Monoclinic MnAu6Cd2 from first principles

MnAu6Cd2 was derived from MnAu6Ag2 (C2/m) by replacing Ag by Cd.

Method
Our DFT code relaxed the cell in PBEsol, with our DFT code's soft PAW datasets, plane waves to 420 eV, Gaussian smearing of 0.1 eV. A copy was also relaxed with the hybrid HSE06 (our DFT code) and the machine-learned potential PET-OMat-S.

Computing times, on virtual CPUs of a shared AMD EPYC server
Method | k-points | One run
PBEsol (our DFT code) | 9×9×4 | 1.9 min on 2 CPUs
r2SCAN (VASP) | 9×9×4 | not given
HSE06 (our DFT code) | 9×9×4 | 84 s on 16 CPUs
PET-OMat-S | n/a | under 1 s on 1 CPU
PBEsol+DMFT (w2dynamics) | 10×10×10 | not given
One run is the wall time to compute the 9-atom cell from scratch, at fixed geometry with those k-points, plus any analysis of its bands, orbitals and charges, which differs between methods. DMFT's k-points and times are for primitive cells, which can have fewer atoms, and one run covers its bands and all the iterations of its loop.

The formation energy's elemental references include antiferromagnetic fcc Mn. HSE06 tends to make a metal's bands too wide and its moments too large, so a GGA is often nearer to measurement. Bulk MnAu6Cd2 was computed with parallel spins. At its relaxed geometry under PBEsol, the lower of two antiparallel starts ends about 15 meV per magnetic atom lower, so the moment, gap and stability given are not the ground state's. The k-mesh alone can make changes of about 3% in the density of states, so its trend here is hardly resolved.

Structure
data_MnAu6Cd2
_symmetry_space_group_name_H-M 'C2/m'
_symmetry_Int_Tables_number 12
_cell_length_a 9.375
_cell_length_b 4.026
_cell_length_c 8.759
_cell_angle_alpha 90
_cell_angle_beta 110.96
_cell_angle_gamma 90
loop_
_atom_site_label
_atom_site_fract_x
_atom_site_fract_y
_atom_site_fract_z
Mn1 0 0 0
Cd1 0.3337 0 0.4378
Au1 0.0021 0 0.3283
Au2 0.3316 0 0.1064
Au3 0.6589 0 0.2132

Properties
Formation energy (eV/atom): PBEsol gives −0.109, HSE06 gives −0.224, PET-OMat-S gives −0.137
Spin moment per atom (μB): PBEsol gives 0.46, HSE06 gives 0.51
Volume per atom (Å³): PBEsol gives 17.15, HSE06 gives 17.95, PET-OMat-S gives 18.20
Bulk modulus (GPa): PET-OMat-S gives 106

It has no band gap in PBEsol. It has none in HSE06 either. Dynamical mean-field theory (PBEsol+DMFT in w2dynamics; U = 6 eV and J = 0.76 eV on Mn d) describes the paramagnet at 600 K. Such results depend on U and J. The paramagnet is a metal whose carriers scatter strongly off the large moments of Mn, so no mass enhancement is given. It has unscreened d moments of up to 3.9 μB.

Stability
At 0 K, PET-OMat-S finds no imaginary vibration in a supercell of 36 atoms.